Crystal record: Y8Bi2Te3S3 (C2/m)

This crystal was derived from Y4BiTe3 (I4/mmm) by rearranging the Te and Bi atoms into a pattern of space group Cmmm, then replacing 50% of the Te by S in an ordered pattern.

How was it computed?
We optimised the atoms and lattice with plane-wave r2SCAN in VASP, keeping the symmetry. For comparison we relaxed it with PBEsol (GPAW) and the machine-learned potential SevenNet-0.

Computing times, on virtual CPUs of a shared Intel Xeon server
Method | k-points | One run
r2SCAN (VASP) | 5×5×5 | not given
r2SCAN (GPAW) | 5×5×5 | 18 min on 8 CPUs
PBEsol (GPAW) | 5×5×5 | 8.8 min on 8 CPUs
OFR2 (VASP) | 5×5×5 | not given
SevenNet-0 | n/a | under 1 s on 1 CPU
One run is the wall time to compute the 16-atom cell from scratch, at fixed geometry with those k-points, plus any analysis of its bands, orbitals and charges, which differs between methods.

The formation energy's elemental references include the S8 molecule. The density of states is a broadened average over interpolated bands, and can be 20% or more from the value at the Fermi level itself.

What does the calculation predict?
Formation energy (eV/atom): r2SCAN gives −1.625, PBEsol gives −1.477, SevenNet-0 gives −1.435
Volume per atom (Å³): r2SCAN gives 27.07, PBEsol gives 25.93, SevenNet-0 gives 27.17
Density of states within 0.4 eV of E_F (states/eV per atom): r2SCAN gives 0.40, PBEsol gives 0.40

It has no band gap in r2SCAN, and the states at the Fermi level are mainly Y d.

What is known of its stability?
At 0 K, SevenNet-0 finds it unstable, with imaginary vibration at the zone centre (down to 64i cm⁻¹). Its r2SCAN energy of mixing from Y4BiTe3 and Y4BiS3 in the Cmmm structure is +65 meV/atom.

Where are the atoms?
The crystal is monoclinic (C2/m). Its primitive cell in extended XYZ format, in Å:
16
Lattice="6.0076 -6.0076 0 0.0074 -6.0002 6.0111 0.0052 -6.0024 -6.0134" pbc="T T T"
Y 6.011 -15.239 0.001
Y 2.784 -12.012 0.001
Y 3.236 -5.998 -0.003
Y 0.01 -2.771 -0.003
Y 3.007 -9.008 -2.971
Y 0.012 -5.995 -3.287
Y 3.013 -9.002 2.968
Y 6.008 -12.015 3.284
S 3.01 -9.005 -0.001
S 0 0 0
S 3.004 -3.004 0
Te 0.006 -6.001 -0.001
Te 0.003 -3.001 -3.007
Te 3.006 -6.005 -3.007
Bi 0.004 -3 3.006
Bi 3.008 -6.004 3.006